Fe5Mn3 (I4/mmm)

This crystal was built from Fe5Co3 (I4/mmm) by replacing Co by Mn.

Our DFT code relaxed the cell in r2SCAN, with our DFT code's soft PAW datasets, plane waves to 500 eV, Gaussian smearing of 0.1 eV. That geometry also served for PBEsol+SOC (VASP). A copy was also relaxed with PBEsol (our DFT code).

Computing times, on virtual CPUs of a shared AMD EPYC server
Method | k-points | One run
r2SCAN (our DFT code) | 9×9×9 | 2 min on 1 CPU
PBEsol (our DFT code) | 9×9×9 | 72 s on 1 CPU
PBEsol+SOC (VASP) | 9×9×9 | not given
SCAN+rVV10 (VASP) | 9×9×9 | not given
r2SCAN (our DFT code, second run) | 9×9×9 | 91 s on 1 CPU
PBEsol+DMFT (w2dynamics) | 10×10×10 | not given
One run is the wall time to compute the 8-atom cell from scratch, at fixed geometry with those k-points, plus any analysis of its bands, orbitals and charges, which differs between methods. DMFT's k-points and times are for primitive cells, which can have fewer atoms, and one run covers its bands and all the iterations of its loop.

r2SCAN tends to overstate a metal's moments. The formation energy's elemental references include antiferromagnetic fcc Mn. Bulk Fe5Mn3 was computed with parallel spins. At its relaxed geometry under PBEsol, one antiparallel start ends about 45 meV per magnetic atom higher, and no other order was tried. That test may not hold for r2SCAN, which finds much larger moments.

The crystal is tetragonal (I4/mmm). Its primitive cell in JSON:
{"lattice_angstrom": [[0.0, -4.0142, 0.0], [-4.0142, 0.0, 0.0], [2.0071, -2.0071, -5.845]], "species": ["Fe", "Fe", "Fe", "Fe", "Fe", "Mn", "Mn", "Mn"], "fractional": [[0.0, 0.0, 0.0], [0.6294, 0.8706, 0.7412], [0.3706, 0.1294, 0.2588], [0.1294, 0.3706, 0.7412], [0.8706, 0.6294, 0.2588], [0.5, 0.5, 0.0], [0.2513, 0.7487, 0.4974], [0.7487, 0.2513, 0.5026]]}

At 0 K, PBEsol finds no imaginary vibration at the zone centre. In r2SCAN it is unstable against its elements.

Method | Formation energy (eV/atom) | Spin moment per atom (μB) | Volume per atom (Å³) | Bulk modulus (GPa)
r2SCAN | 0.188 | 1.95 | 11.77 | 153
PBEsol | 0.074 | 1.62 | 10.68 | 248
PBEsol+SOC | n/a | 1.79 | n/a | n/a

It has no band gap in r2SCAN, and the states at the Fermi level are mainly Mn d and Fe d. Dynamical mean-field theory (PBEsol+DMFT in w2dynamics; U = 6.6 eV and J = 0.82 eV on Fe d; U = 6 eV and J = 0.76 eV on Mn d) describes the paramagnet at 600 K. Such results depend on U and J. The paramagnet is a bad metal, in which d electrons of Fe and Mn scatter too strongly to form quasiparticles, so it has no mass enhancement. It has unscreened d moments of up to 2.9 μB.